CaCo3Sn4O12 (Im-3)

The starting structure is that of CaCu3Sn4O12 (Im-3), with Cu replaced by Co.

Method
VASP relaxed the atoms and the lattice in PBE+U, with PBE PAW potentials (O, Ca_pv, Co, Sn_d), a 520 eV cutoff, Gaussian smearing of 0.05 eV, U = 3.32 eV on Co d and 4×4×4 k-points along the computed cell's own vectors. r2SCAN was run once at that geometry, with no U, from the same starting spins. The spins are collinear and spin–orbit coupling is left out, so no moment has an orbital part. An atom's moment is the part within a sphere round it, so the atoms' moments needn't add up to the cell's. In a test, such moments on V to Ni lay typically 0.2 to 0.4 μB from measured ordered moments. In a test, a search of spin orders like the one below ended with antiparallel spins for three in four known antiferromagnets, and with parallel ones for seven in eight ferromagnets.

Computing times, on virtual CPUs of a shared Intel Xeon server
Method | k-points | Work | Runs | Total CPU time
PBE+U (VASP) | 4×4×4 | 1 cell of 20 atoms, relaxed | 5 | 2.2 h
r2SCAN (VASP) | 4×4×4 | 1 cell of 20 atoms, fixed geometry | 1 | 2.2 h
A total includes any relaxation, mostly from another method's geometry, and further runs for band edges, spin states, other properties or references, whose cells and meshes can differ.

The PBE+U formation energy is against the pure elements, each relaxed by the same method but with no U on Co. It includes the fitted corrections of Wang et al. (2021) that the Materials Project uses: −0.687 eV for each O and −1.638 eV for each Co. In a test on known compounds, such values lay typically 0.05 eV per atom from measured enthalpies, and over 0.18 in one case of ten. It doesn't show whether the crystal is stable against other compounds.

Structure
The crystal is cubic (Im-3). Its 20-atom cell in JSON:
{"lattice_angstrom": [[-3.9044, 3.9044, 3.9044], [3.9044, -3.9044, 3.9044], [3.9044, 3.9044, -3.9044]], "species": ["O", "O", "O", "O", "O", "O", "O", "O", "O", "O", "O", "O", "Ca", "Co", "Co", "Co", "Sn", "Sn", "Sn", "Sn"], "fractional": [[0.3066, 0.1322, 0.8256], [0.6934, 0.8678, 0.1744], [0.6934, 0.5191, 0.8256], [0.4809, 0.1744, 0.3066], [0.1744, 0.3066, 0.4809], [0.8256, 0.3066, 0.1322], [0.8678, 0.1744, 0.6934], [0.8256, 0.6934, 0.5191], [0.3066, 0.4809, 0.1744], [0.5191, 0.8256, 0.6934], [0.1744, 0.6934, 0.8678], [0.1322, 0.8256, 0.3066], [0.0, 0.0, 0.0], [0.5, 0.0, 0.5], [0.5, 0.5, 0.0], [0.0, 0.5, 0.5], [0.5, 0.5, 0.5], [0.5, 0.0, 0.0], [0.0, 0.5, 0.0], [0.0, 0.0, 0.5]]}

Spin moments in μB, in the same order of atoms:
PBE+U: 0.05 0.05 0.05 0.04 −0.03 −0.03 0.04 −0.03 0.05 0.04 −0.03 0.04 0.01 2.69 2.69 −2.69 0.00 0.00 0.00 0.00
r2SCAN: 0.06 0.06 0.06 0.05 −0.04 −0.04 0.05 −0.04 0.06 0.05 −0.04 0.05 0.00 2.65 2.65 −2.65 0.00 0.00 0.00 0.00

Results
Property | Method and value
Net spin moment of the 20-atom cell | PBE+U gives 3.00 μB, r2SCAN gives 3.00 μB
Formation energy | PBE+U gives −1.942 eV/atom
Volume | PBE+U gives 11.90 Å³ per atom

In PBE+U the state given has antiparallel spins that don't cancel, and a gap at the computed k-points. Its spins started with sizes of 4 μB on Co. The crystal was first relaxed from a start with parallel spins, and one other pattern of signs was then tried at that geometry. That lay 2 meV per atom of Co below the first state, so it was relaxed in its turn and is the one given. The first had parallel spins, with a net moment of 9.00 μB for this cell. So small a difference leaves the true order open. The relaxation kept the symmetry of the atoms and their starting spins. Any distortions of under 0.02 Å were then averaged out.